Trigonal BaSr2W2O9 from first principles

BaSr2W2O9 was modelled from Ba3W2O9 (R-3m) by replacing 66.7% of the Ba by Sr in an ordered pattern.

Structure relaxed by r2SCAN in our DFT code. Also run on that structure: the hybrid HSE06 (VASP) and the hybrid M06-SX (VASP). Relaxed separately: PBEsol (our DFT code).

Computing times, on virtual CPUs of a shared AMD EPYC server
Method | k-points | One run
r2SCAN (our DFT code) | 6×6×6 | 1.9 min on 1 CPU
PBEsol (our DFT code) | 6×6×6 | 67 s on 1 CPU
r2SCAN+D3(BJ) (our DFT code) | 6×6×6 | 2.2 min on 2 CPUs
M06-SX (VASP) | 3×3×3 | not given
HSE06 (VASP) | 3×3×3 | not given
One run is the wall time to compute the 14-atom cell from scratch, at fixed geometry with those k-points, plus any analysis of its bands, orbitals and charges, which differs between methods.

Spin-orbit coupling is left out of the properties listed below, though the crystal holds W. M06-SX is a screened hybrid meta-GGA of the Minnesota family, meant for both molecules and solids.

Property | r2SCAN | HSE06 | PBEsol | M06-SX
Band gap (eV) | 3.08 | 4.05 | 2.65 | 4.65
Formation energy (eV/atom) | −2.912 | n/a | −2.750 | n/a
Volume per atom (Å³) | 13.35 | n/a | 13.11 | n/a
Harmonic-mean electron mass (m_e) | 0.886 | n/a | 0.802 | n/a
Long-wavelength refractive index | 2.11 | n/a | 2.22 | n/a

In r2SCAN the gap is nearly direct; the valence edge is mainly O p; the conduction edge is mainly W d and O p.

At 0 K, r2SCAN finds it unstable, with imaginary vibration at the zone centre (down to 53i cm⁻¹).

The crystal is trigonal (R3m). Its primitive cell in fractional coordinates:
a, b, c = 5.616, 5.616, 7.572 Å; α, β, γ = 90°, 111.77°, 120°
O 0.5004 0.0014 0.9995
O 0.9981 0.499 0.9995
O 0.5004 0.499 0.9995
O 0.961 0.7254 0.6863
O 0.0407 0.276 0.3167
O 0.961 0.2356 0.6863
O 0.0407 0.7646 0.3167
O 0.4507 0.7254 0.6863
O 0.552 0.276 0.3167
Sr 0.999 0.9995 0.9985
Sr 0.4195 0.2098 0.6293
Ba 0.5767 0.7883 0.365
W 0.7902 0.3951 0.1853
W 0.2096 0.6048 0.8145

W has 6 O at 1.81 to 2.06 Å.